Tetragonal Hf2CuAs4 from first principles

The starting structure is a calculated one from the Alexandria database (agm003450847).

The geometry is from r2SCAN (VASP, 500 eV cutoff) under symmetry constraints. Single-point runs followed with RPA@r2SCAN (VASP). Values from PBEsol (VASP) follow a separate relaxation.

Computing times, on virtual CPUs of a shared Intel Xeon server
Method | k-points | One run
r2SCAN (VASP) | 10×10×4 | not given
r2SCAN (GPAW) | 10×10×4 | 3.1 min on 6 CPUs
PBEsol (VASP) | 10×10×4 | not given
MVS (VASP) | 10×10×4 | not given
HSE06 (VASP) | 8×8×4 | not given
RPA@r2SCAN (VASP) | n/a | not given
One run is the wall time to compute the 7-atom cell from scratch, at fixed geometry with those k-points, plus any analysis of its bands, orbitals and charges, which differs between methods. HSE06 (VASP) takes its exact exchange from every second k-point along each axis. The RPA's time for a cell covers about twenty starts of its program, on the primitive cell and several k-meshes, which count as one run.

The RPA's numerical error is about 5 meV per atom in a crystal with a clear gap and 15 in one without, or at times three times that, so it doesn't resolve smaller differences. The density of states is a broadened average over interpolated bands, and can be 20% or more from the value at the Fermi level itself.

Property | Method and value
Formation energy (eV/atom) | r2SCAN gives −0.687, PBEsol gives −0.644, RPA@r2SCAN gives −0.622
Volume per atom (Å³) | r2SCAN gives 18.18, PBEsol gives 17.75
Density of states at E_F (states/eV per atom) | r2SCAN gives 0.17, PBEsol gives 0.22

It has no band gap in r2SCAN, and the states at the Fermi level are mainly As p and Hf d. It has none in HSE06 either.

At 0 K, the machine-learned potential PET-MAD-S 1.6 finds no imaginary vibration in a supercell of 28 atoms.

The crystal is tetragonal (P-4m2). Its primitive cell in JSON:
{"lattice_angstrom": [[3.7376, 0.0, 0.0], [0.0, 3.7376, 0.0], [0.0, 0.0, 9.11]], "species": ["Cu", "As", "As", "As", "As", "Hf", "Hf"], "fractional": [[0.0, 0.0, 0.0], [0.5, 0.5, 0.5], [0.0, 0.0, 0.5], [0.0, 0.5, 0.8357], [0.5, 0.0, 0.1643], [0.0, 0.5, 0.2696], [0.5, 0.0, 0.7304]]}